Orthorhombic Au2CdSiS2Se2 from first principles

Au2CdSiS2Se2 was modelled from Cu2CdSiS2Se2 (Fmm2) by replacing Cu by Au.

Method
We optimised the atoms and lattice with plane-wave PBEsol in VASP, keeping the symmetry. For comparison we relaxed it with the hybrid HSE06 (VASP) and the machine-learned potential MACE-MPA-0.

Computing times, on virtual CPUs of a shared Intel Xeon server
Method | k-points | One run
PBEsol (VASP) | 6×6×6 | 3.3 min on 1 CPU
r2SCAN (VASP) | 6×6×6 | 3.1 min on 8 CPUs
HSE06 (VASP) | 3×3×3 | 3 min on 16 CPUs
MACE-MPA-0 | n/a | under 1 s on 1 CPU
One run is the wall time to compute the 8-atom cell from scratch, at fixed geometry with those k-points, plus any analysis of its bands, orbitals and charges, which differs between methods. Semilocal runs correct the energies, forces and stresses of HSE06 (VASP) for a coarse k-mesh, and a single run's time leaves them out.

A machine-learned potential finds that this structure, once disturbed, distorts and gains at least 38 meV per atom. The formation energy's elemental references include the S8 molecule. The HSE06 k-mesh is coarse, which can put its gap about 0.1 eV off.

Structure
data_Au2CdSiS2Se2
_symmetry_space_group_name_H-M 'Fmm2'
_symmetry_Int_Tables_number 42
_cell_length_a 7.94
_cell_length_b 8.248
_cell_length_c 11.225
_cell_angle_alpha 90
_cell_angle_beta 90
_cell_angle_gamma 90
loop_
_atom_site_label
_atom_site_fract_x
_atom_site_fract_y
_atom_site_fract_z
Si1 0 0 0.729
S1 0.2801 0 0.1142
Au1 0.25 0.25 0.0062
Se1 0 0.2773 0.3528
Cd1 0 0 0.233

Cd has 2 S at 2.59 and 2 Se at 2.65 Å; Si has 2 S at 2.17 and 2 Se at 2.30 Å; Au has 2 S at 2.40 and 2 Se at 2.64 Å.

Properties
Property | PBEsol | HSE06 | MACE-MPA-0
Band gap (eV) | 0.00 | 0.88 | n/a
Formation energy (eV/atom) | −0.248 | −0.335 | −0.266
Volume per atom (Å³) | 22.98 | 23.51 | 24.23
Harmonic-mean electron mass (m_e) | n/a | 0.118 | n/a
Highest TO phonon at Γ (cm⁻¹) | 444 | n/a | 415

It has no band gap in PBEsol.

Stability
At 0 K, PBEsol finds it unstable, with imaginary vibration at the zone centre (down to 36i cm⁻¹).